Relaxed structures: RhAl3

In RhAl3, one Rh atom in 8 was replaced by Ni, Zn or Au. All runs used one cell of 32 atoms, in which the atoms and the lattice relaxed.

Ni substituting for Rh in RhAl3 (P4/mmm), 1 in 8, relaxed in PBE (VASP):
{"group": "I4/mmm", "cell": {"a": 8.011, "c": 15.191}, "sites": [["Al", "4d", 0, 0.5, 0.25], ["Al", "4e", 0, 0, 0.25], ["Al", "8f", 0.25, 0.25, 0.25], ["Al", "16n", 0, 0.2474, 0.1081], ["Al", "16n", 0, 0.2502, 0.3922], ["Ni", "2a", 0, 0, 0], ["Rh", "2b", 0, 0, 0.5], ["Rh", "4c", 0, 0.5, 0], ["Rh", "8h", 0.2463, 0.2463, 0]]}

Zn substituting for Rh in RhAl3 (P4/mmm), 1 in 8, relaxed in PBE (VASP):
{"group": "I4/mmm", "cell": {"a": 8.022, "c": 15.268}, "sites": [["Al", "4d", 0, 0.5, 0.25], ["Al", "4e", 0, 0, 0.2511], ["Al", "8f", 0.25, 0.25, 0.25], ["Al", "16n", 0, 0.2484, 0.3938], ["Al", "16n", 0, 0.2566, 0.114], ["Rh", "2b", 0, 0, 0.5], ["Rh", "4c", 0, 0.5, 0], ["Rh", "8h", 0.2412, 0.2412, 0], ["Zn", "2a", 0, 0, 0]]}

Au substituting for Rh in RhAl3 (P4/mmm), 1 in 8, relaxed in PBE (VASP):
{"group": "I4/mmm", "cell": {"a": 8.049, "c": 15.281}, "sites": [["Al", "4d", 0, 0.5, 0.25], ["Al", "4e", 0, 0, 0.2514], ["Al", "8f", 0.25, 0.25, 0.25], ["Al", "16n", 0, 0.2484, 0.3933], ["Al", "16n", 0, 0.2582, 0.1131], ["Au", "2a", 0, 0, 0], ["Rh", "2b", 0, 0, 0.5], ["Rh", "4c", 0, 0.5, 0], ["Rh", "8h", 0.2468, 0.2468, 0]]}
